Relaxed structures: Sn2S3Se

Biaxial strain was applied to Sn2S3Se in the (0001) plane. Positive strain is tensile. The atoms and the rest of the lattice relaxed, so that the only stress is the imposed one.

Sn2S3Se (P3m1), -1% biaxial strain in the (0001) plane, relaxed in PBE+D3(BJ) (GPAW):
{"group": "P3m1", "cell": {"a": 3.669, "c": 11.784}, "sites": [["S", "1a", 0, 0, 0.628], ["S", "1c", "2/3", "1/3", 0.3776], ["S", "1c", "2/3", "1/3", 0.8669], ["Se", "1a", 0, 0, 0.1317], ["Sn", "1b", "1/3", "2/3", 0.5031], ["Sn", "1b", "1/3", "2/3", 0.9928]]}

Sn2S3Se (P3m1), +1% biaxial strain in the (0001) plane, relaxed in PBE+D3(BJ) (GPAW):
{"group": "P3m1", "cell": {"a": 3.743, "c": 11.566}, "sites": [["S", "1a", 0, 0, 0.6285], ["S", "1c", "2/3", "1/3", 0.3779], ["S", "1c", "2/3", "1/3", 0.8662], ["Se", "1a", 0, 0, 0.1316], ["Sn", "1b", "1/3", "2/3", 0.5035], ["Sn", "1b", "1/3", "2/3", 0.9923]]}

Sn2S3Se (P3m1), +2% biaxial strain in the (0001) plane, relaxed in PBE+D3(BJ) (GPAW):
{"group": "P3m1", "cell": {"a": 3.78, "c": 11.441}, "sites": [["S", "1a", 0, 0, 0.6289], ["S", "1c", "2/3", "1/3", 0.3779], ["S", "1c", "2/3", "1/3", 0.8657], ["Se", "1a", 0, 0, 0.1318], ["Sn", "1b", "1/3", "2/3", 0.5037], ["Sn", "1b", "1/3", "2/3", 0.9921]]}

Sn2S3Se (P3m1), +2% biaxial strain in the (0001) plane, other dimensions held, relaxed in PBE+D3(BJ) (GPAW):
{"group": "P3m1", "cell": {"a": 3.78, "c": 11.681}, "sites": [["S", "1a", 0, 0, 0.6264], ["S", "1c", "2/3", "1/3", 0.38], ["S", "1c", "2/3", "1/3", 0.8682], ["Se", "1a", 0, 0, 0.1295], ["Sn", "1b", "1/3", "2/3", 0.5035], ["Sn", "1b", "1/3", "2/3", 0.9923]]}
